Co2AgCu (P4mm)

The starting structure is that of Cu (Fm-3m), with 1/2 of the Cu replaced by Co and 1/4 of the Cu replaced by Ag in one ordered arrangement.

The DFT code relaxed the cell in PBE, with the DFT code's soft PAW datasets, plane waves to 420 eV, Gaussian smearing of 0.1 eV. That geometry also served for r2SCAN. A copy was also relaxed with the machine-learned potential MACE-MPA-0.

Computing times, on virtual CPUs of a shared Intel Xeon (Granite Rapids) server
Method | k-points | One run
PBE | 14×14×6 | 59 s on 6 CPUs
r2SCAN | 14×14×6 | 2.4 min on 4 CPUs
MACE-MPA-0 | n/a | under 1 s on 1 CPU
One run is the wall time to compute the 4-atom cell from scratch, at fixed geometry with those k-points, plus any analysis of its bands, orbitals and charges, which differs between methods.

The density of states is a broadened average over interpolated bands, and can be 20% or more from the value at the Fermi level itself. The Fermi velocity is from interpolated bands, which at times puts it 10 to 20% too low. The spins were started parallel, and another order may lie lower.

The crystal is tetragonal (P4mm). Its primitive cell in POSCAR format:
Co2AgCu
1.0
2.6868 0 0
0 2.6868 0
0 0 7.1934
Co Cu Ag
2 1 1
Direct
0 0 0.0134
0.5 0.5 0.2122
0.5 0.5 0.7767
0 0 0.4977

At 0 K, PBE finds no imaginary vibration at the zone centre. In PBE it is unstable against its elements.

Property | Method and value
Formation energy (eV/atom) | PBE gives 0.195, MACE-MPA-0 gives 0.195
Spin moment per atom (μB) | PBE gives 0.80, r2SCAN gives 0.91
Volume per atom (Å³) | PBE gives 12.98, MACE-MPA-0 gives 13.14
Bulk modulus (GPa) | MACE-MPA-0 gives 123
Density of states at E_F (states/eV per atom) | PBE gives 0.74, r2SCAN gives 0.68
Highest phonon at Γ (cm⁻¹) | PBE gives 255, MACE-MPA-0 gives 225
Mean Fermi velocity (10⁵ m/s) | PBE gives 3.7, r2SCAN gives 4.2

It has no band gap in PBE, and the states at the Fermi level are mainly Co d.